Crystal record: ZnAl3 (P-6m2)

The starting structure is a calculated one from the Alexandria database (agm003162437).

Our DFT code relaxed the cell in r2SCAN, with our DFT code's soft PAW datasets, plane waves to 500 eV, Gaussian smearing of 0.1 eV. A copy was also relaxed with the hybrid HSE06 (our DFT code).

Computing times, on virtual CPUs of a shared AMD EPYC server
Method | k-points | One run
r2SCAN (our DFT code) | 15×15×4 | 26 s on 1 CPU
r2SCAN (GPAW) | 15×15×4 | not given
SCAN (VASP) | 15×15×4 | not given
HSE06 (our DFT code) | 12×12×3 | 26 s on 2 CPUs
HISS (our DFT code) | 12×12×3 | 32 s on 2 CPUs
One run is the wall time to compute the 4-atom cell from scratch, at fixed geometry with those k-points, plus any analysis of its bands, orbitals and charges, which differs between methods.

The plasma energy is the unscreened one, from the bands' slopes on the Fermi surface, which was sampled on a fine grid of its own, and not on the k-mesh. It is not the plasmon's energy, which is shifted by transitions between bands. Among metals that have been measured, Drude fits to optical data mostly come within 10% of such values for simple and noble metals. They are up to about 40% lower for transition metals and their compounds, and lower still for strongly correlated ones. The mean over directions is a root mean square. The product ρλ of resistivity and mean free path follows from the Fermi surface alone, which was sampled on a fine grid of its own, and not on the k-mesh. It assumes one mean free path λ for all electrons, and gives neither ρ nor λ by itself. The smaller it is, the less resistivity a thin film's or wire's surfaces add. As a guide to real films it is rough: among metals that have been measured, fits to resistivity against thickness match it for some, and are larger for most, at times tenfold. The mean over directions is a harmonic one. HSE06 tends to make a metal's bands too wide and its moments too large, so a GGA is often nearer to measurement.

The crystal is hexagonal (P-6m2). Its primitive cell in POSCAR format:
ZnAl3
1.0
2.8033 0 0
-1.4016 2.4277 0
0 0 9.2191
Al Zn
3 1
Direct
0 0 0.5
0.3333 0.6667 0.2448
0.3333 0.6667 0.7552
0 0 0

Property | r2SCAN | HSE06
Formation energy (eV/atom) | 0.059 | 0.058
Volume per atom (Å³) | 15.69 | 16.28
Drude plasma energy (mean over directions), in eV | 10.61 | n/a
Resistivity times mean free path, ρλ (mean over directions), in 10⁻¹⁶ Ω m² | 6.16 | n/a

It has no band gap in r2SCAN. It has none in HSE06 or HISS either. RPA@r2SCAN in the program VASP has no result, as it didn't converge within the allowed steps.

At 0 K, r2SCAN finds no imaginary vibration at the zone centre. In r2SCAN it is unstable against its elements.